Relaxed structures: Cd2Zn3SSe4

Films of Cd2Zn3SSe4 with (100) faces were cut to different thicknesses. Each has the bulk's composition, and bare surfaces. Indices refer to the conventional cell of the ordered crystal (C2). The in-plane lattice was held at the bulk's, and all atoms relaxed.

The (100) surface of Cd2Zn3SSe4 (C2), 4.6 Å film, relaxed in HSE06:
10
Lattice="5.8359 0 0 0 9.151 0 0 0 16.5796" pbc="T T F"
Se 1.635 5.722 6.478
Se 4.22 2.693 7.16
Cd 2.912 7.717 7.554
Zn 0.206 6.762 8.031
S 0.967 0.007 8.29
Zn 2.972 4.582 8.29
Zn 0.206 2.403 8.549
Cd 2.912 1.447 9.026
Se 4.22 6.471 9.42
Se 1.635 3.443 10.101

The (100) surface of Cd2Zn3SSe4 (C2), 4.6 Å film, relaxed in PBEsol:
10
Lattice="5.7676 0 0 0 9.0453 0 0 0 16.5796" pbc="T T F"
Se 1.697 5.741 6.524
Se 4.267 2.803 7.03
Cd 2.835 7.621 7.929
Zn 0.146 6.672 7.989
S 0.774 0.007 8.29
Zn 2.963 4.529 8.29
Zn 0.146 2.387 8.591
Cd 2.835 1.438 8.65
Se 4.267 6.256 9.55
Se 1.697 3.318 10.056

The (100) surface of Cd2Zn3SSe4 (C2), 4.6 Å film, relaxed in r2SCAN:
10
Lattice="5.8101 0 0 0 9.0993 0 0 0 16.5796" pbc="T T F"
Se 1.639 5.712 6.497
Se 4.23 2.727 7.117
Cd 2.908 7.684 7.647
Zn 0.192 6.73 8.029
S 0.893 0.007 8.29
Zn 2.958 4.556 8.29
Zn 0.192 2.382 8.551
Cd 2.908 1.428 8.932
Se 4.23 6.386 9.463
Se 1.639 3.401 10.082

The (100) surface of Cd2Zn3SSe4 (C2), 9.1 Å film, relaxed in HSE06:
20
Lattice="5.8359 0 0 0 9.151 0 0 0 21.1412" pbc="T T F"
Se 1.525 5.48 6.25
Se 4.607 2.895 7.2
Cd 2.725 1.348 7.425
Zn 0.447 6.946 7.632
Zn 2.994 4.692 7.914
S 1.08 9.11 8.429
Se 4.317 6.501 9.013
Zn 5.644 1.937 9.229
Se 1.552 3.55 9.954
Cd 2.83 8.356 10.234
Cd 5.748 5.39 10.908
Se 4.47 1.045 11.188
Zn 2.726 2.659 11.913
Se 1.399 7.245 12.129
S 3.998 4.637 12.713
Zn 0.076 9.054 13.227
Zn 3.365 6.8 13.509
Cd 5.643 3.248 13.716
Se 1.689 1.701 13.941
Se 4.443 8.267 14.891

The (100) surface of Cd2Zn3SSe4 (C2), 9.1 Å film, relaxed in PBEsol:
20
Lattice="5.7676 0 0 0 9.0453 0 0 0 21.1412" pbc="T T F"
Se 1.39 5.258 6.376
Se 4.609 2.917 7.211
Cd 2.753 1.351 7.548
Zn 0.461 6.851 7.71
Zn 2.943 4.594 8.006
S 1.063 8.99 8.454
Se 4.226 6.443 9.013
Zn 5.603 1.924 9.205
Se 1.57 3.492 9.979
Cd 2.778 8.272 10.272
Cd 5.662 5.316 10.869
Se 4.454 1.05 11.162
Zn 2.719 2.619 11.936
Se 1.343 7.145 12.129
S 3.947 4.598 12.687
Zn 0.059 8.994 13.135
Zn 3.345 6.737 13.431
Cd 5.637 3.191 13.594
Se 1.725 1.625 13.93
Se 4.274 8.33 14.765

The (100) surface of Cd2Zn3SSe4 (C2), 9.1 Å film, relaxed in r2SCAN:
20
Lattice="5.8101 0 0 0 9.0993 0 0 0 21.1412" pbc="T T F"
Se 1.499 5.412 6.289
Se 4.607 2.894 7.212
Cd 2.727 1.346 7.478
Zn 0.452 6.891 7.664
Zn 2.977 4.649 7.943
S 1.055 9.046 8.435
Se 4.283 6.468 9.005
Zn 5.628 1.925 9.222
Se 1.563 3.517 9.957
Cd 2.808 8.317 10.247
Cd 5.713 5.352 10.895
Se 4.468 1.052 11.184
Zn 2.723 2.644 11.919
Se 1.378 7.2 12.136
S 3.96 4.623 12.706
Zn 0.071 9.02 13.198
Zn 3.357 6.778 13.477
Cd 5.632 3.223 13.663
Se 1.702 1.676 13.93
Se 4.404 8.257 14.852

The (100) surface of Cd2Zn3SSe4 (C2), 13.7 Å film, relaxed in HSE06:
30
Lattice="5.8359 0 0 0 9.151 0 0 0 25.7029" pbc="T T F"
Se 1.585 5.516 6.21
Se 4.632 2.894 7.181
Cd 2.781 1.309 7.39
Zn 0.441 6.907 7.616
Zn 2.979 4.668 7.914
S 1.097 9.101 8.378
Se 4.354 6.436 9.03
Zn 5.733 1.95 9.182
Se 1.592 3.603 9.936
Cd 2.835 8.282 10.159
Cd 5.74 5.364 11.004
Se 4.403 1.052 11.067
Zn 2.884 2.838 11.89
Se 1.382 7.295 12.096
Zn 5.804 0.013 12.851
S 4.152 4.589 12.851
Se 1.382 1.882 13.607
Zn 2.884 6.34 13.813
Se 4.403 8.126 14.636
Cd 5.74 3.814 14.699
Cd 2.835 0.895 15.544
Se 1.592 5.575 15.767
Zn 5.733 7.228 16.521
Se 4.354 2.741 16.673
S 1.097 0.076 17.325
Zn 2.979 4.509 17.789
Zn 0.441 2.27 18.087
Cd 2.781 7.868 18.313
Se 4.632 6.283 18.521
Se 1.585 3.662 19.492

The (100) surface of Cd2Zn3SSe4 (C2), 13.7 Å film, relaxed in PBEsol:
30
Lattice="5.7676 0 0 0 9.0453 0 0 0 25.7029" pbc="T T F"
Se 1.456 5.3 6.335
Se 4.634 2.912 7.231
Cd 2.777 1.344 7.533
Zn 0.458 6.818 7.704
Zn 2.943 4.586 8.006
S 1.063 8.99 8.411
Se 4.279 6.372 9.06
Zn 5.675 1.934 9.213
Se 1.601 3.549 9.979
Cd 2.787 8.211 10.181
Cd 5.67 5.298 11.004
Se 4.365 1.048 11.088
Zn 2.865 2.802 11.922
Se 1.363 7.208 12.103
Zn 5.74 0.013 12.851
S 4.114 4.536 12.851
Se 1.363 1.864 13.6
Zn 2.865 6.27 13.781
Se 4.365 8.023 14.615
Cd 5.67 3.774 14.699
Cd 2.787 0.861 15.522
Se 1.601 5.523 15.724
Zn 5.675 7.138 16.489
Se 4.279 2.7 16.643
S 1.063 0.082 17.291
Zn 2.943 4.486 17.697
Zn 0.458 2.254 17.999
Cd 2.777 7.728 18.169
Se 4.634 6.16 18.472
Se 1.456 3.772 19.368

The (100) surface of Cd2Zn3SSe4 (C2), 13.7 Å film, relaxed in r2SCAN:
30
Lattice="5.8101 0 0 0 9.0993 0 0 0 25.7029" pbc="T T F"
Se 1.563 5.451 6.25
Se 4.633 2.889 7.203
Cd 2.773 1.314 7.452
Zn 0.449 6.853 7.652
Zn 2.97 4.629 7.94
S 1.068 9.038 8.39
Se 4.328 6.397 9.034
Zn 5.711 1.936 9.193
Se 1.601 3.568 9.942
Cd 2.814 8.239 10.168
Cd 5.713 5.32 11.004
Se 4.392 1.051 11.076
Zn 2.873 2.818 11.896
Se 1.371 7.251 12.109
Zn 5.777 0.013 12.851
S 4.119 4.563 12.851
Se 1.371 1.875 13.594
Zn 2.873 6.308 13.807
Se 4.392 8.075 14.626
Cd 5.713 3.806 14.699
Cd 2.814 0.887 15.535
Se 1.601 5.558 15.761
Zn 5.711 7.19 16.51
Se 4.328 2.729 16.669
S 1.068 0.088 17.313
Zn 2.97 4.497 17.763
Zn 0.449 2.273 18.051
Cd 2.773 7.812 18.251
Se 4.633 6.237 18.5
Se 1.563 3.674 19.453

The (100) surface of Cd2Zn3SSe4 (C2), 18.2 Å film, relaxed in HSE06:
40
Lattice="5.8359 0 0 0 9.151 0 0 0 30.2646" pbc="T T F"
Se 1.598 5.512 6.191
Se 4.645 2.898 7.149
Cd 2.792 1.314 7.359
Zn 0.455 6.907 7.593
Zn 2.997 4.671 7.892
S 1.11 9.104 8.347
Se 4.371 6.436 9.012
Zn 5.744 1.953 9.15
Se 1.603 3.598 9.914
Cd 2.848 8.287 10.128
Se 4.415 1.059 11.033
Cd 5.763 5.365 10.984
Zn 2.883 2.83 11.872
Se 1.404 7.301 12.071
Zn 5.81 0.019 12.817
S 4.158 4.585 12.821
Se 1.414 1.849 13.605
Zn 2.944 6.371 13.773
Cd 5.727 3.74 14.646
Se 4.43 8.171 14.618
Cd 2.809 0.869 15.619
Se 1.512 5.588 15.647
Zn 0.026 7.389 16.491
Se 4.332 2.76 16.66
S 1.24 0.024 17.444
Zn 2.892 4.59 17.448
Se 4.322 6.459 18.194
Zn 5.801 1.779 18.392
Se 1.497 3.55 19.231
Cd 2.845 8.395 19.28
Cd 5.766 5.473 20.137
Se 4.521 1.011 20.351
Zn 2.826 2.656 21.115
Se 1.453 7.324 21.253
S 4.028 4.656 21.917
Zn 0.079 9.089 22.372
Zn 3.373 6.853 22.671
Cd 5.71 3.295 22.905
Se 1.728 1.711 23.115
Se 4.516 8.247 24.074

The (100) surface of Cd2Zn3SSe4 (C2), 18.2 Å film, relaxed in PBEsol:
40
Lattice="5.7676 0 0 0 9.0453 0 0 0 30.2646" pbc="T T F"
Se 1.465 5.287 6.342
Se 4.644 2.908 7.221
Cd 2.787 1.339 7.531
Zn 0.472 6.813 7.705
Zn 2.959 4.581 8.01
S 1.075 8.983 8.41
Se 4.293 6.368 9.063
Zn 5.684 1.931 9.202
Se 1.608 3.54 9.98
Cd 2.799 8.208 10.182
Cd 5.69 5.297 11.007
Se 4.377 1.053 11.078
Zn 2.862 2.79 11.926
Se 1.384 7.204 12.111
Zn 5.746 0.013 12.837
S 4.109 4.535 12.839
Se 1.402 1.819 13.623
Zn 2.919 6.297 13.789
Cd 5.666 3.705 14.641
Se 4.388 8.073 14.621
Cd 2.782 0.851 15.623
Se 1.504 5.528 15.644
Zn 0.035 7.304 16.475
Se 4.286 2.737 16.642
S 1.225 0.02 17.425
Zn 2.862 4.543 17.428
Se 4.268 6.397 18.154
Zn 5.745 1.766 18.339
Se 1.493 3.503 19.187
Cd 2.806 8.304 19.258
Cd 5.683 5.393 20.082
Se 4.492 1.016 20.285
Zn 2.8 2.625 21.062
Se 1.409 7.233 21.201
S 3.959 4.618 21.854
Zn 0.076 9.02 22.255
Zn 3.355 6.788 22.559
Cd 5.671 3.216 22.733
Se 1.76 1.648 23.044
Se 4.349 8.314 23.923

The (100) surface of Cd2Zn3SSe4 (C2), 18.2 Å film, relaxed in r2SCAN:
40
Lattice="5.8101 0 0 0 9.0993 0 0 0 30.2646" pbc="T T F"
Se 1.577 5.448 6.238
Se 4.645 2.891 7.178
Cd 2.785 1.317 7.429
Zn 0.463 6.851 7.638
Zn 2.988 4.629 7.928
S 1.081 9.039 8.368
Se 4.346 6.396 9.024
Zn 5.721 1.938 9.167
Se 1.612 3.563 9.928
Cd 2.828 8.243 10.146
Cd 5.735 5.32 10.994
Se 4.404 1.058 11.05
Zn 2.872 2.808 11.886
Se 1.394 7.253 12.092
Zn 5.785 0.016 12.821
S 4.123 4.559 12.829
Se 1.408 1.835 13.601
Zn 2.931 6.337 13.782
Cd 5.7 3.725 14.646
Se 4.418 8.119 14.613
Cd 2.795 0.858 15.618
Se 1.513 5.563 15.651
Zn 0.026 7.346 16.482
Se 4.313 2.748 16.664
S 1.218 0.024 17.436
Zn 2.88 4.567 17.444
Se 4.299 6.429 18.172
Zn 5.777 1.774 18.379
Se 1.499 3.525 19.214
Cd 2.83 8.362 19.27
Cd 5.733 5.44 20.119
Se 4.517 1.02 20.337
Zn 2.816 2.645 21.097
Se 1.441 7.287 21.24
S 3.986 4.643 21.897
Zn 0.083 9.053 22.337
Zn 3.368 6.831 22.627
Cd 5.69 3.266 22.836
Se 1.74 1.692 23.087
Se 4.482 8.234 24.026
